Relaxed structures: CuCNS

A uniaxial stress strained CuCNS along [11-20]. Positive strain is tensile. The atoms and the rest of the lattice relaxed, so that the only stress is the imposed one.

CuCNS (P63mc), relaxed in HSE06 (VASP):
{"group": "P6_3mc", "cell": {"a": 3.888, "c": 10.942}, "sites": [["C", "2b", "1/3", "2/3", 0.2805], ["Cu", "2b", "1/3", "2/3", 0.9984], ["N", "2b", "1/3", "2/3", 0.1744], ["S", "2b", "1/3", "2/3", 0.4318]]}

CuCNS (P63mc), -1.5% uniaxial strain along [11-20], relaxed in HSE06 (VASP):
{"group": "Cmc2_1", "cell": {"a": 3.83, "b": 6.792, "c": 10.954}, "sites": [["C", "4a", 0, 0.336, 0.2196], ["Cu", "4a", 0, 0.3331, 0.5013], ["N", "4a", 0, 0.3351, 0.3256], ["S", "4a", 0, 0.3374, 0.0685]]}

CuCNS (P63mc), -1.5% uniaxial strain along [11-20], relaxed in PBEsol (VASP):
{"group": "Cmc2_1", "cell": {"a": 3.706, "b": 6.571, "c": 10.876}, "sites": [["C", "4a", 0, 0.3358, 0.22], ["Cu", "4a", 0, 0.334, 0.4994], ["N", "4a", 0, 0.3352, 0.328], ["S", "4a", 0, 0.3367, 0.0675]]}

CuCNS (P63mc), -1.5% uniaxial strain along [11-20], relaxed in r2SCAN (VASP):
{"group": "Cmc2_1", "cell": {"a": 3.729, "b": 6.612, "c": 10.931}, "sites": [["C", "4a", 0, 0.3367, 0.2201], ["Cu", "4a", 0, 0.331, 0.4991], ["N", "4a", 0, 0.3344, 0.327], ["S", "4a", 0, 0.3394, 0.0687]]}

CuCNS (P63mc), -3% uniaxial strain along [11-20], relaxed in HSE06 (VASP):
{"group": "Cmc2_1", "cell": {"a": 3.772, "b": 6.842, "c": 10.964}, "sites": [["C", "4a", 0, 0.3386, 0.2197], ["Cu", "4a", 0, 0.333, 0.501], ["N", "4a", 0, 0.3367, 0.3255], ["S", "4a", 0, 0.3412, 0.0687]]}

CuCNS (P63mc), -3% uniaxial strain along [11-20], relaxed in PBEsol (VASP):
{"group": "Cmc2_1", "cell": {"a": 3.649, "b": 6.627, "c": 10.887}, "sites": [["C", "4a", 0, 0.3386, 0.2201], ["Cu", "4a", 0, 0.3332, 0.4991], ["N", "4a", 0, 0.3365, 0.328], ["S", "4a", 0, 0.3414, 0.0677]]}

CuCNS (P63mc), -3% uniaxial strain along [11-20], relaxed in r2SCAN (VASP):
{"group": "Cmc2_1", "cell": {"a": 3.672, "b": 6.665, "c": 10.942}, "sites": [["C", "4a", 0, 0.3393, 0.2201], ["Cu", "4a", 0, 0.3304, 0.4988], ["N", "4a", 0, 0.3357, 0.327], ["S", "4a", 0, 0.3439, 0.0689]]}

CuCNS (P63mc), -4.5% uniaxial strain along [11-20], relaxed in HSE06 (VASP):
{"group": "Cmc2_1", "cell": {"a": 3.713, "b": 6.896, "c": 10.974}, "sites": [["C", "4a", 0, 0.3409, 0.2197], ["Cu", "4a", 0, 0.3335, 0.5007], ["N", "4a", 0, 0.3383, 0.3255], ["S", "4a", 0, 0.3446, 0.069]]}

CuCNS (P63mc), -4.5% uniaxial strain along [11-20], relaxed in PBEsol (VASP):
{"group": "Cmc2_1", "cell": {"a": 3.593, "b": 6.681, "c": 10.898}, "sites": [["C", "4a", 0, 0.341, 0.2202], ["Cu", "4a", 0, 0.3335, 0.4988], ["N", "4a", 0, 0.338, 0.328], ["S", "4a", 0, 0.345, 0.068]]}

CuCNS (P63mc), -4.5% uniaxial strain along [11-20], relaxed in r2SCAN (VASP):
{"group": "Cmc2_1", "cell": {"a": 3.615, "b": 6.72, "c": 10.952}, "sites": [["C", "4a", 0, 0.3422, 0.2202], ["Cu", "4a", 0, 0.3292, 0.4985], ["N", "4a", 0, 0.3365, 0.327], ["S", "4a", 0, 0.349, 0.0692]]}

CuCNS (P63mc), -4.5% uniaxial strain along [11-20], other dimensions held, relaxed in HSE06 (VASP):
{"group": "Cmc2_1", "cell": {"a": 3.713, "b": 6.735, "c": 10.943}, "sites": [["C", "4a", 0, 0.3384, 0.2198], ["Cu", "4a", 0, 0.3339, 0.5006], ["N", "4a", 0, 0.3367, 0.3258], ["S", "4a", 0, 0.3408, 0.0688]]}

CuCNS (P63mc), -4.5% uniaxial strain along [11-20], other dimensions held, relaxed in PBEsol (VASP):
{"group": "Cmc2_1", "cell": {"a": 3.593, "b": 6.516, "c": 10.864}, "sites": [["C", "4a", 0, 0.3384, 0.2202], ["Cu", "4a", 0, 0.3336, 0.4986], ["N", "4a", 0, 0.3364, 0.3282], ["S", "4a", 0, 0.3412, 0.068]]}

CuCNS (P63mc), -4.5% uniaxial strain along [11-20], other dimensions held, relaxed in r2SCAN (VASP):
{"group": "Cmc2_1", "cell": {"a": 3.615, "b": 6.557, "c": 10.919}, "sites": [["C", "4a", 0, 0.3381, 0.2202], ["Cu", "4a", 0, 0.3349, 0.4984], ["N", "4a", 0, 0.3367, 0.3272], ["S", "4a", 0, 0.3401, 0.0691]]}
